Relaxed structures: Hf2Ti2NbN5

In Hf2Ti2NbN5, one Nb atom in 4 was replaced by Sb, Ta or W. All runs used one cell of 40 atoms, in which the atoms and the lattice relaxed.

Hf2Ti2NbN5 (R3m), relaxed in r2SCAN:
{"group": "R3m", "cell": {"a": 3.114, "c": 37.958}, "sites": [["Hf", "3a", 0, 0, 0.0002], ["Hf", "3a", 0, 0, 0.7989], ["N", "3a", 0, 0, 0.0984], ["N", "3a", 0, 0, 0.2988], ["N", "3a", 0, 0, 0.4998], ["N", "3a", 0, 0, 0.7007], ["N", "3a", 0, 0, 0.903], ["Nb", "3a", 0, 0, 0.2021], ["Ti", "3a", 0, 0, 0.3993], ["Ti", "3a", 0, 0, 0.5988]]}

Hf2Ti2NbN5 (R3m), relaxed in PBEsol:
{"group": "R3m", "cell": {"a": 3.092, "c": 37.74}, "sites": [["Hf", "3a", 0, 0, 0], ["Hf", "3a", 0, 0, 0.799], ["N", "3a", 0, 0, 0.098], ["N", "3a", 0, 0, 0.2984], ["N", "3a", 0, 0, 0.5003], ["N", "3a", 0, 0, 0.701], ["N", "3a", 0, 0, 0.9027], ["Nb", "3a", 0, 0, 0.202], ["Ti", "3a", 0, 0, 0.3994], ["Ti", "3a", 0, 0, 0.599]]}

Sb substituting for Nb in Hf2Ti2NbN5 (R3m), 1 in 4, relaxed in r2SCAN:
{"group": "R3m", "cell": {"a": 6.259, "c": 38.365}, "sites": [["Hf", "3a", 0, 0, 0.2025], ["Hf", "3a", 0, 0, 0.9992], ["Hf", "9b", 0.0007, 0.5003, 0.9999], ["Hf", "9b", 0.0009, 0.5005, 0.2024], ["N", "3a", 0, 0, 0.0995], ["N", "3a", 0, 0, 0.2991], ["N", "3a", 0, 0, 0.5039], ["N", "3a", 0, 0, 0.7006], ["N", "3a", 0, 0, 0.902], ["N", "9b", 0.0004, 0.5002, 0.9025], ["N", "9b", 0.001, 0.5005, 0.7002], ["N", "9b", 0.0012, 0.5006, 0.0951], ["N", "9b", 0.0017, 0.5008, 0.2994], ["N", "9b", 0.1692, 0.3384, 0.8347], ["Nb", "9b", 0.1831, 0.3661, 0.1318], ["Sb", "3a", 0, 0, 0.7972], ["Ti", "3a", 0, 0, 0.3998], ["Ti", "3a", 0, 0, 0.6004], ["Ti", "9b", 0.0008, 0.5004, 0.6009], ["Ti", "9b", 0.1725, 0.345, 0.7317]]}

Sb substituting for Nb in Hf2Ti2NbN5 (R3m), 1 in 4, relaxed in PBEsol:
{"group": "R3m", "cell": {"a": 6.226, "c": 37.943}, "sites": [["Hf", "3a", 0, 0, 0.2025], ["Hf", "3a", 0, 0, 0.9996], ["Hf", "9b", 0.0008, 0.5004, 0.0001], ["Hf", "9b", 0.002, 0.501, 0.2021], ["N", "3a", 0, 0, 0.0996], ["N", "3a", 0, 0, 0.2988], ["N", "3a", 0, 0, 0.5023], ["N", "3a", 0, 0, 0.7011], ["N", "3a", 0, 0, 0.9022], ["N", "9b", 0.0005, 0.5003, 0.9027], ["N", "9b", 0.001, 0.5005, 0.7008], ["N", "9b", 0.0012, 0.5006, 0.0958], ["N", "9b", 0.0014, 0.5007, 0.2991], ["N", "9b", 0.1695, 0.339, 0.8338], ["Nb", "9b", 0.1785, 0.3569, 0.1315], ["Sb", "3a", 0, 0, 0.7976], ["Ti", "3a", 0, 0, 0.3997], ["Ti", "3a", 0, 0, 0.6001], ["Ti", "9b", 0.0012, 0.5006, 0.6008], ["Ti", "9b", 0.1721, 0.3443, 0.7322]]}

Ta substituting for Nb in Hf2Ti2NbN5 (R3m), 1 in 4, relaxed in r2SCAN:
{"group": "R3m", "cell": {"a": 6.227, "c": 37.988}, "sites": [["Hf", "3a", 0, 0, 0.7997], ["Hf", "3a", 0, 0, 0.9999], ["Hf", "9b", 0.0005, 0.5003, 0.0001], ["Hf", "9b", 0.1676, 0.3351, 0.132], ["N", "3a", 0, 0, 0.0983], ["N", "3a", 0, 0, 0.2985], ["N", "3a", 0, 0, 0.5012], ["N", "3a", 0, 0, 0.7005], ["N", "3a", 0, 0, 0.9058], ["N", "9b", 0.0016, 0.5008, 0.7008], ["N", "9b", 0.0021, 0.501, 0.2988], ["N", "9b", 0.1667, 0.3335, 0.2345], ["N", "9b", 0.1672, 0.3344, 0.4317], ["N", "9b", 0.172, 0.3441, 0.8329], ["Nb", "9b", 0.1796, 0.3592, 0.535], ["Ta", "3a", 0, 0, 0.2031], ["Ti", "3a", 0, 0, 0.3992], ["Ti", "3a", 0, 0, 0.5981], ["Ti", "9b", 0.0025, 0.5013, 0.3996], ["Ti", "9b", 0.1683, 0.3365, 0.9332]]}

Ta substituting for Nb in Hf2Ti2NbN5 (R3m), 1 in 4, relaxed in PBEsol:
{"group": "R3m", "cell": {"a": 6.185, "c": 37.719}, "sites": [["Hf", "3a", 0, 0, 0.2002], ["Hf", "3a", 0, 0, 0.9999], ["Hf", "9b", 0.0011, 0.5006, 0.2013], ["Hf", "9b", 0.1667, 0.3334, 0.3334], ["N", "3a", 0, 0, 0.0971], ["N", "3a", 0, 0, 0.299], ["N", "3a", 0, 0, 0.4996], ["N", "3a", 0, 0, 0.7016], ["N", "3a", 0, 0, 0.902], ["N", "9b", 0, 0.5, 0.299], ["N", "9b", 0.0014, 0.5007, 0.9019], ["N", "9b", 0.006, 0.503, 0.4994], ["N", "9b", 0.1671, 0.3342, 0.035], ["N", "9b", 0.1695, 0.3391, 0.431], ["Nb", "9b", 0.0015, 0.5008, 0.798], ["Ta", "3a", 0, 0, 0.7979], ["Ti", "3a", 0, 0, 0.4022], ["Ti", "3a", 0, 0, 0.6006], ["Ti", "9b", 0.1669, 0.3338, 0.9339], ["Ti", "9b", 0.1681, 0.3363, 0.7338]]}

W substituting for Nb in Hf2Ti2NbN5 (R3m), 1 in 4, relaxed in r2SCAN:
{"group": "R3m", "cell": {"a": 6.215, "c": 38.003}, "sites": [["Hf", "3a", 0, 0, 0], ["Hf", "3a", 0, 0, 0.201], ["Hf", "9b", 0.0015, 0.5007, 0], ["Hf", "9b", 0.1679, 0.3359, 0.5341], ["N", "3a", 0, 0, 0.0996], ["N", "3a", 0, 0, 0.2988], ["N", "3a", 0, 0, 0.5027], ["N", "3a", 0, 0, 0.7014], ["N", "3a", 0, 0, 0.9015], ["N", "9b", 0.0011, 0.5006, 0.2992], ["N", "9b", 0.0026, 0.5013, 0.7016], ["N", "9b", 0.1668, 0.3335, 0.2348], ["N", "9b", 0.1688, 0.3376, 0.4303], ["N", "9b", 0.169, 0.338, 0.8324], ["Nb", "9b", 0.1799, 0.3599, 0.1315], ["Ti", "3a", 0, 0, 0.3985], ["Ti", "3a", 0, 0, 0.6003], ["Ti", "9b", 0.0003, 0.5001, 0.6007], ["Ti", "9b", 0.0008, 0.5004, 0.4009], ["W", "3a", 0, 0, 0.7992]]}

W substituting for Nb in Hf2Ti2NbN5 (R3m), 1 in 4, relaxed in PBEsol:
{"group": "R3m", "cell": {"a": 6.175, "c": 37.726}, "sites": [["Hf", "3a", 0, 0, 0.799], ["Hf", "3a", 0, 0, 0.9999], ["Hf", "9b", 0.0016, 0.5008, 0.7992], ["Hf", "9b", 0.1672, 0.3344, 0.3333], ["N", "3a", 0, 0, 0.0981], ["N", "3a", 0, 0, 0.2983], ["N", "3a", 0, 0, 0.4983], ["N", "3a", 0, 0, 0.7014], ["N", "3a", 0, 0, 0.9004], ["N", "9b", 0.0027, 0.5013, 0.5014], ["N", "9b", 0.0044, 0.5022, 0.9028], ["N", "9b", 0.1667, 0.3334, 0.4315], ["N", "9b", 0.1671, 0.3342, 0.0344], ["N", "9b", 0.1675, 0.3351, 0.6313], ["Nb", "9b", 0.0209, 0.5104, 0.2019], ["Ti", "3a", 0, 0, 0.3997], ["Ti", "3a", 0, 0, 0.6009], ["Ti", "9b", 0.1669, 0.3337, 0.7328], ["Ti", "9b", 0.1671, 0.3342, 0.9323], ["W", "3a", 0, 0, 0.2013]]}
